Crystal record: ScInGaN3 (Imm2)

This crystal was built from ScInAlN3 (Imm2; itself made from ScN by substitution) by replacing Al by Ga.

Method
VASP relaxed the cell in PBE, with PBE PAW potentials (N, Sc_sv, Ga_d, In_d), a 520 eV cutoff, Gaussian smearing of 0.02 eV. That geometry also served for LAK (VASP). A copy was also relaxed with the machine-learned potential PET-MAD-S 1.6+D3(BJ).

Computing times, on virtual CPUs of a shared server
Method | k-points | One run
PBE (VASP) | 8×8×8 | 2.1 min on 1 CPU
LAK (VASP) | 8×8×8 | 7.9 min on 1 CPU
PET-MAD-S 1.6+D3(BJ) | n/a | under 1 s on 1 CPU
One run is the wall time to compute the 6-atom cell from scratch, at fixed geometry with those k-points, plus any analysis of its bands, orbitals and charges, which differs between methods.

A machine-learned potential finds that this structure, once disturbed, distorts and gains at least 7 meV per atom.

Structure
data_ScInGaN3
_symmetry_space_group_name_H-M 'Imm2'
_symmetry_Int_Tables_number 44
_cell_length_a 3.179
_cell_length_b 4.603
_cell_length_c 9.459
_cell_angle_alpha 90
_cell_angle_beta 90
_cell_angle_gamma 90
loop_
_atom_site_label
_atom_site_fract_x
_atom_site_fract_y
_atom_site_fract_z
N1 0.5 0 0.1587
N2 0.5 0 0.4935
N3 0 0.5 0.3473
Ga1 0 0 0.9994
Sc1 0 0 0.3358
In1 0 0 0.6652

Sc has 6 N at 2.18 to 2.31 Å; In has 6 N at 2.27 to 2.34 Å; Ga has 6 N at 2.14 to 2.30 Å.

Properties
Property | Method and value
Band gap (eV) | PBE gives 1.02, LAK gives 1.81
Formation energy (eV/atom) | PBE gives −0.462, PET-MAD-S 1.6+D3(BJ) gives −0.805
Volume per atom (Å³) | PBE gives 11.53, PET-MAD-S 1.6+D3(BJ) gives 10.98
Harmonic-mean electron mass (m_e) | PBE gives 0.136
Harmonic-mean hole mass (m_e) | PBE gives 0.48

In PBE the gap is indirect; the valence edge is mainly N p; the conduction edge is mainly N s and Ga s.

Stability
At 0 K, PET-MAD-S 1.6+D3(BJ) finds it unstable, with imaginary vibration at the zone centre (down to 84i cm⁻¹).